Relaxed structures: Zr2S3Se

Biaxial strain was applied to a sheet of Zr2S3Se in its plane. Positive strain is tensile. Only the atoms relaxed in the strained cells.

A sheet of Zr2S3Se, -0.8% biaxial strain in its plane, relaxed in r2SCAN (VASP):
6
Lattice="3.583 0 0 0 6.1976 0 0 0 16.3891" pbc="T T F"
S 1.792 1.001 6.574
S 0 4.18 6.557
Zr 1.792 3.086 7.991
Zr 0 0.018 8.219
S 1.792 1.061 9.704
Se 0 4.082 9.811

A sheet of Zr2S3Se, -0.8% biaxial strain in its plane, relaxed in PBEsol (Quantum ESPRESSO):
6
Lattice="3.5291 0 0 0 6.1028 0 0 0 16.3891" pbc="T T F"
S 0 4.144 6.54
S 1.765 0.962 6.584
Zr 1.765 3.04 7.942
Zr 0 0.018 8.266
S 1.765 1.067 9.721
Se 0 3.992 9.803

A sheet of Zr2S3Se, +0.8% biaxial strain in its plane, relaxed in r2SCAN (VASP):
6
Lattice="3.6408 0 0 0 6.2975 0 0 0 16.3891" pbc="T T F"
S 1.82 1.02 6.589
S 0 4.25 6.572
Zr 1.82 3.135 7.982
Zr 0 0.02 8.227
S 1.82 1.075 9.692
Se 0 4.145 9.794

A sheet of Zr2S3Se, +0.8% biaxial strain in its plane, relaxed in PBEsol (Quantum ESPRESSO):
6
Lattice="3.586 0 0 0 6.2012 0 0 0 16.3891" pbc="T T F"
S 1.793 0.98 6.602
S 0 4.212 6.556
Zr 1.793 3.088 7.931
Zr 0 0.019 8.276
S 1.793 1.083 9.708
Se 0 4.054 9.783

A sheet of Zr2S3Se, +1.6% biaxial strain in its plane, relaxed in r2SCAN (VASP):
6
Lattice="3.6697 0 0 0 6.3475 0 0 0 16.3891" pbc="T T F"
S 1.835 1.031 6.598
S 0 4.285 6.578
Zr 1.835 3.16 7.973
Zr 0 0.021 8.235
S 1.835 1.081 9.688
Se 0 4.176 9.783

A sheet of Zr2S3Se, +1.6% biaxial strain in its plane, relaxed in PBEsol (Quantum ESPRESSO):
6
Lattice="3.6145 0 0 0 6.2504 0 0 0 16.3891" pbc="T T F"
S 1.807 0.99 6.61
S 0 4.245 6.565
Zr 1.807 3.112 7.927
Zr 0 0.02 8.279
S 1.807 1.09 9.702
Se 0 4.086 9.774
